Relaxed structures: Sn3SiO8

In Sn3SiO8, every Sn atom was replaced by Ge or Pb. Each began in the structure of Sn3SiO8, and the atoms and the lattice relaxed within its symmetry.

Sn3SiO8 (Cmmm), relaxed in LDA (Quantum ESPRESSO):
{"group": "Cmmm", "cell": {"a": 6.473, "b": 6.484, "c": 6.139}, "sites": [["O", "4g", 0.192, 0.5, 0], ["O", "4h", 0.2192, 0.5, 0.5], ["O", "8n", 0, 0.1835, 0.278], ["Si", "2d", 0, 0, 0.5], ["Sn", "2a", 0, 0, 0], ["Sn", "4l", 0, 0.5, 0.2612]]}

Sn3SiO8 (Cmmm), relaxed in LAK (VASP):
{"group": "Cmmm", "cell": {"a": 6.534, "b": 6.56, "c": 6.178}, "sites": [["O", "4g", 0.1921, 0.5, 0], ["O", "4h", 0.2181, 0.5, 0.5], ["O", "8n", 0, 0.1834, 0.2776], ["Si", "2d", 0, 0, 0.5], ["Sn", "2a", 0, 0, 0], ["Sn", "4l", 0, 0.5, 0.2609]]}

Sn3SiO8 (Cmmm), relaxed in SCAN+rVV10 (VASP):
{"group": "Cmmm", "cell": {"a": 6.505, "b": 6.517, "c": 6.154}, "sites": [["O", "4g", 0.1924, 0.5, 0], ["O", "4h", 0.2191, 0.5, 0.5], ["O", "8n", 0, 0.1838, 0.2777], ["Si", "2d", 0, 0, 0.5], ["Sn", "2a", 0, 0, 0], ["Sn", "4l", 0, 0.5, 0.2609]]}

Ge3SiO8 (Cmmm), relaxed in LDA (Quantum ESPRESSO):
{"group": "Cmmm", "cell": {"a": 6.107, "b": 6.128, "c": 5.639}, "sites": [["Ge", "2a", 0, 0, 0], ["Ge", "4l", 0, 0.5, 0.2543], ["O", "4g", 0.194, 0.5, 0], ["O", "4h", 0.2035, 0.5, 0.5], ["O", "8n", 0, 0.1899, 0.2618], ["Si", "2d", 0, 0, 0.5]]}

Ge3SiO8 (Cmmm), relaxed in LAK (VASP):
{"group": "Cmmm", "cell": {"a": 6.193, "b": 6.213, "c": 5.702}, "sites": [["Ge", "2a", 0, 0, 0], ["Ge", "4l", 0, 0.5, 0.2548], ["O", "4g", 0.1934, 0.5, 0], ["O", "4h", 0.2034, 0.5, 0.5], ["O", "8n", 0, 0.1888, 0.263], ["Si", "2d", 0, 0, 0.5]]}

Ge3SiO8 (Cmmm), relaxed in SCAN+rVV10 (VASP):
{"group": "Cmmm", "cell": {"a": 6.126, "b": 6.149, "c": 5.659}, "sites": [["Ge", "2a", 0, 0, 0], ["Ge", "4l", 0, 0.5, 0.255], ["O", "4g", 0.194, 0.5, 0], ["O", "4h", 0.2037, 0.5, 0.5], ["O", "8n", 0, 0.19, 0.262], ["Si", "2d", 0, 0, 0.5]]}

Pb3SiO8 (Cmmm), relaxed in r2SCAN (VASP):
{"group": "Cmmm", "cell": {"a": 6.746, "b": 6.755, "c": 6.487}, "sites": [["O", "4i", 0, 0.3095, 0], ["O", "4j", 0, 0.2714, 0.5], ["O", "8o", 0.1782, 0, 0.2887], ["Pb", "2a", 0, 0, 0], ["Pb", "4l", 0, 0.5, 0.266], ["Si", "2d", 0, 0, 0.5]]}

Pb3SiO8 (Cmmm), relaxed in PBEsol (VASP):
{"group": "Cmmm", "cell": {"a": 6.758, "b": 6.769, "c": 6.491}, "sites": [["O", "4i", 0, 0.3097, 0], ["O", "4j", 0, 0.2719, 0.5], ["O", "8o", 0.1779, 0, 0.2884], ["Pb", "2a", 0, 0, 0], ["Pb", "4l", 0, 0.5, 0.2657], ["Si", "2d", 0, 0, 0.5]]}

Pb3SiO8 (Cmmm), relaxed in LDA (Quantum ESPRESSO):
{"group": "Cmmm", "cell": {"a": 6.677, "b": 6.691, "c": 6.437}, "sites": [["O", "4i", 0, 0.3096, 0], ["O", "4j", 0, 0.2716, 0.5], ["O", "8o", 0.1784, 0, 0.2881], ["Pb", "2a", 0, 0, 0], ["Pb", "4l", 0, 0.5, 0.2658], ["Si", "2d", 0, 0, 0.5]]}

Pb3SiO8 (Cmmm), relaxed in SCAN+rVV10 (VASP):
{"group": "Cmmm", "cell": {"a": 6.71, "b": 6.723, "c": 6.483}, "sites": [["O", "4i", 0, 0.3096, 0], ["O", "4j", 0, 0.271, 0.5], ["O", "8o", 0.1785, 0, 0.2886], ["Pb", "2a", 0, 0, 0], ["Pb", "4l", 0, 0.5, 0.2663], ["Si", "2d", 0, 0, 0.5]]}

Pb3SiO8 (Cmmm), held on the lattice of Sn3SiO8, relaxed in r2SCAN (VASP):
{"group": "Cmmm", "cell": {"a": 6.521, "b": 6.535, "c": 6.167}, "sites": [["O", "4g", 0.1922, 0.5, 0], ["O", "4h", 0.2313, 0.5, 0.5], ["O", "8n", 0, 0.1814, 0.2872], ["Pb", "2a", 0, 0, 0], ["Pb", "4l", 0, 0.5, 0.2657], ["Si", "2d", 0, 0, 0.5]]}

Pb3SiO8 (Cmmm), held on the lattice of Sn3SiO8, relaxed in PBEsol (VASP):
{"group": "Cmmm", "cell": {"a": 6.533, "b": 6.546, "c": 6.184}, "sites": [["O", "4g", 0.1919, 0.5, 0], ["O", "4h", 0.2309, 0.5, 0.5], ["O", "8n", 0, 0.1812, 0.2871], ["Pb", "2a", 0, 0, 0], ["Pb", "4l", 0, 0.5, 0.2656], ["Si", "2d", 0, 0, 0.5]]}

Pb3SiO8 (Cmmm), held on the lattice of Sn3SiO8, relaxed in LDA (Quantum ESPRESSO):
{"group": "Cmmm", "cell": {"a": 6.474, "b": 6.484, "c": 6.138}, "sites": [["O", "4g", 0.192, 0.5, 0], ["O", "4h", 0.231, 0.5, 0.5], ["O", "8n", 0, 0.1814, 0.2869], ["Pb", "2a", 0, 0, 0], ["Pb", "4l", 0, 0.5, 0.2656], ["Si", "2d", 0, 0, 0.5]]}

Pb3SiO8 (Cmmm), held on the lattice of Sn3SiO8, relaxed in SCAN+rVV10 (VASP):
{"group": "Cmmm", "cell": {"a": 6.505, "b": 6.517, "c": 6.154}, "sites": [["O", "4g", 0.1922, 0.5, 0], ["O", "4h", 0.2313, 0.5, 0.5], ["O", "8n", 0, 0.1814, 0.2872], ["Pb", "2a", 0, 0, 0], ["Pb", "4l", 0, 0.5, 0.2656], ["Si", "2d", 0, 0, 0.5]]}
